Relaxed structures: BaRu2P2

In BaRu2P2, a fraction x of the Ba atoms was replaced by Sr. Every composition used one cell of 10 atoms with 2 of these sites, and the atoms and the lattice relaxed.

BaRu2P2 (Fmmm), relaxed in r2SCAN (our DFT code):
{"group": "Fmmm", "cell": {"a": 5.707, "b": 5.709, "c": 12.236}, "sites": [["Ba", "4a", 0, 0, 0], ["P", "8i", 0, 0, 0.3422], ["Ru", "8f", 0.25, 0.25, 0.25]]}

BaRu2P2 (Fmmm), relaxed in PBEsol (our DFT code):
{"group": "Fmmm", "cell": {"a": 5.679, "b": 5.681, "c": 11.933}, "sites": [["Ba", "4a", 0, 0, 0], ["P", "8i", 0, 0, 0.3449], ["Ru", "8f", 0.25, 0.25, 0.25]]}

BaRu2P2 (started in Fmmm), relaxed in r2SCAN+SOC (our DFT code):
{"group": "I4/mmm", "cell": {"a": 4.035, "c": 12.239}, "sites": [["Ba", "2a", 0, 0, 0], ["P", "4e", 0, 0, 0.3423], ["Ru", "4d", 0, 0.5, 0.25]]}

BaRu2P2 (started in Fmmm), relaxed in MS-B86bl (VASP):
{"group": "I4/mmm", "cell": {"a": 4.035, "c": 12.26}, "sites": [["Ba", "2a", 0, 0, 0], ["P", "4e", 0, 0, 0.343], ["Ru", "4d", 0, 0.5, 0.25]]}

BaRu2P2 (Fmmm), relaxed in HSE06 (our DFT code):
{"group": "Fmmm", "cell": {"a": 5.698, "b": 5.699, "c": 12.084}, "sites": [["Ba", "4a", 0, 0, 0], ["P", "8i", 0, 0, 0.3411], ["Ru", "8f", 0.25, 0.25, 0.25]]}

BaRu2P2 (Fmmm), relaxed in HSE12+SOC (our DFT code):
{"group": "Fmmm", "cell": {"a": 5.694, "b": 5.695, "c": 12.054}, "sites": [["Ba", "4a", 0, 0, 0], ["P", "8i", 0, 0, 0.3406], ["Ru", "8f", 0.25, 0.25, 0.25]]}

BaSrRu4P4 (Cmmm), relaxed in PBEsol (our DFT code):
{"group": "Cmmm", "cell": {"a": 5.681, "b": 11.52, "c": 5.682}, "sites": [["Ba", "2c", 0, 0.5, 0.5], ["P", "4i", 0, 0.3484, 0], ["P", "4j", 0, 0.1518, 0.5], ["Ru", "8m", 0.25, 0.25, 0.2494], ["Sr", "2a", 0, 0, 0]]}

BaSrRu4P4 (Cmmm), relaxed in r2SCAN+SOC (our DFT code):
{"group": "Cmmm", "cell": {"a": 5.704, "b": 11.837, "c": 5.704}, "sites": [["Ba", "2c", 0, 0.5, 0.5], ["P", "4i", 0, 0.3455, 0], ["P", "4j", 0, 0.1545, 0.5], ["Ru", "8m", 0.25, 0.25, 0.2494], ["Sr", "2a", 0, 0, 0]]}

BaSrRu4P4 (Cmmm), relaxed in MS-B86bl (VASP):
{"group": "Cmmm", "cell": {"a": 5.705, "b": 11.891, "c": 5.706}, "sites": [["Ba", "2c", 0, 0.5, 0.5], ["P", "4i", 0, 0.3458, 0], ["P", "4j", 0, 0.1542, 0.5], ["Ru", "8m", 0.25, 0.25, 0.2495], ["Sr", "2a", 0, 0, 0]]}

BaSrRu4P4 (Cmmm), relaxed in HSE06 (our DFT code):
{"group": "Cmmm", "cell": {"a": 5.695, "b": 11.695, "c": 5.695}, "sites": [["Ba", "2c", 0, 0.5, 0.5], ["P", "4i", 0, 0.3442, 0], ["P", "4j", 0, 0.1556, 0.5], ["Ru", "8m", 0.25, 0.25, 0.2495], ["Sr", "2a", 0, 0, 0]]}

BaSrRu4P4 (Cmmm), relaxed in HSE12+SOC (our DFT code):
{"group": "Cmmm", "cell": {"a": 5.692, "b": 11.668, "c": 5.691}, "sites": [["Ba", "2c", 0, 0.5, 0.5], ["P", "4i", 0, 0.3436, 0], ["P", "4j", 0, 0.1562, 0.5], ["Ru", "8m", 0.25, 0.25, 0.2495], ["Sr", "2a", 0, 0, 0]]}

SrRu2P2 (Fmmm), relaxed in r2SCAN (our DFT code):
{"group": "Fmmm", "cell": {"a": 5.702, "b": 5.703, "c": 11.321}, "sites": [["P", "8i", 0, 0, 0.3497], ["Ru", "8f", 0.25, 0.25, 0.25], ["Sr", "4a", 0, 0, 0]]}

SrRu2P2 (Fmmm), relaxed in PBEsol (our DFT code):
{"group": "Fmmm", "cell": {"a": 5.687, "b": 5.688, "c": 10.954}, "sites": [["P", "8i", 0, 0, 0.3532], ["Ru", "8f", 0.25, 0.25, 0.25], ["Sr", "4a", 0, 0, 0]]}

SrRu2P2 (Fmmm), relaxed in HSE06 (our DFT code):
{"group": "Fmmm", "cell": {"a": 5.694, "b": 5.696, "c": 11.164}, "sites": [["P", "8i", 0, 0, 0.3488], ["Ru", "8f", 0.25, 0.25, 0.25], ["Sr", "4a", 0, 0, 0]]}

SrRu2P2 (Fmmm), relaxed in HSE12+SOC (our DFT code):
{"group": "Fmmm", "cell": {"a": 5.689, "b": 5.691, "c": 11.14}, "sites": [["P", "8i", 0, 0, 0.3482], ["Ru", "8f", 0.25, 0.25, 0.25], ["Sr", "4a", 0, 0, 0]]}
